Relaxed structures: Ta2SnO6

Hydrostatic pressure was applied to Ta2SnO6. The atoms and the lattice relaxed at each pressure.

Ta2SnO6 (C2/c), at 5 GPa, relaxed in HSE06:
{"group": "C2/c", "cell": {"a": 17.006, "b": 4.824, "c": 5.481, "beta": 90.67}, "sites": [["O", "8f", 0.0721, 0.4219, 0.5933], ["O", "8f", 0.1424, 0.0462, 0.9377], ["O", "8f", 0.2189, 0.4343, 0.3513], ["Sn", "4e", 0, 0.2619, 0.25], ["Ta", "8f", 0.169, 0.2573, 0.6662]]}

Ta2SnO6 (C2/c), at 5 GPa, relaxed in PBEsol:
{"group": "C2/c", "cell": {"a": 16.923, "b": 4.822, "c": 5.447, "beta": 90.17}, "sites": [["O", "8f", 0.0712, 0.4222, 0.5903], ["O", "8f", 0.1412, 0.0498, 0.9451], ["O", "8f", 0.219, 0.4307, 0.3492], ["Sn", "4e", 0, 0.2547, 0.25], ["Ta", "8f", 0.1685, 0.2592, 0.6688]]}

Ta2SnO6 (C2/c), at 5 GPa, relaxed in r2SCAN:
{"group": "C2/c", "cell": {"a": 16.995, "b": 4.831, "c": 5.468, "beta": 90.42}, "sites": [["O", "8f", 0.0716, 0.4213, 0.5923], ["O", "8f", 0.1424, 0.0503, 0.9437], ["O", "8f", 0.2186, 0.4311, 0.3492], ["Sn", "4e", 0, 0.261, 0.25], ["Ta", "8f", 0.1688, 0.2581, 0.6684]]}

Ta2SnO6 (C2/c), at 10 GPa, relaxed in HSE06:
{"group": "C2/c", "cell": {"a": 16.768, "b": 4.792, "c": 5.397, "beta": 90.31}, "sites": [["O", "8f", 0.0709, 0.4221, 0.4091], ["O", "8f", 0.1409, 0.0558, 0.046], ["O", "8f", 0.2186, 0.4275, 0.6512], ["Sn", "4e", 0, 0.2533, 0.75], ["Ta", "8f", 0.168, 0.2588, 0.3282]]}

Ta2SnO6 (C2/c), at 10 GPa, relaxed in PBEsol:
{"group": "C2/c", "cell": {"a": 16.663, "b": 4.794, "c": 5.343, "beta": 91.28}, "sites": [["O", "8f", 0.0701, 0.4215, 0.4132], ["O", "8f", 0.1398, 0.061, 0.0332], ["O", "8f", 0.2189, 0.4222, 0.6537], ["Sn", "4e", 0, 0.2452, 0.75], ["Ta", "8f", 0.1673, 0.2616, 0.322]]}

Ta2SnO6 (C2/c), at 10 GPa, relaxed in r2SCAN:
{"group": "C2/c", "cell": {"a": 16.761, "b": 4.799, "c": 5.382, "beta": 90.58}, "sites": [["O", "8f", 0.0705, 0.4213, 0.4102], ["O", "8f", 0.141, 0.0596, 0.04], ["O", "8f", 0.2184, 0.4244, 0.6533], ["Sn", "4e", 0, 0.2525, 0.75], ["Ta", "8f", 0.1678, 0.2596, 0.3257]]}

Ta2SnO6 (C2/c), at 20 GPa, relaxed in HSE06:
{"group": "C2/c", "cell": {"a": 16.347, "b": 4.67, "c": 5.04, "beta": 97.77}, "sites": [["O", "8f", 0.0786, 0.474, 0.5167], ["O", "8f", 0.1364, 0.0461, 0.0051], ["O", "8f", 0.2267, 0.4104, 0.6621], ["Sn", "4e", 0, 0.2161, 0.75], ["Ta", "8f", 0.1612, 0.2896, 0.3017]]}

Ta2SnO6 (C2/c), at 20 GPa, relaxed in PBEsol:
{"group": "C2/c", "cell": {"a": 16.322, "b": 4.657, "c": 5.027, "beta": 98.2}, "sites": [["O", "8f", 0.078, 0.4711, 0.5181], ["O", "8f", 0.1362, 0.05, 0.9985], ["O", "8f", 0.2269, 0.4059, 0.6654], ["Sn", "4e", 0, 0.209, 0.75], ["Ta", "8f", 0.1608, 0.2923, 0.3007]]}

Ta2SnO6 (C2/c), at 20 GPa, relaxed in r2SCAN:
{"group": "C2/c", "cell": {"a": 16.395, "b": 4.666, "c": 5.04, "beta": 98.05}, "sites": [["O", "8f", 0.0781, 0.471, 0.5159], ["O", "8f", 0.137, 0.0507, 0.9989], ["O", "8f", 0.2265, 0.4075, 0.6639], ["Sn", "4e", 0, 0.2145, 0.75], ["Ta", "8f", 0.1611, 0.2904, 0.3004]]}
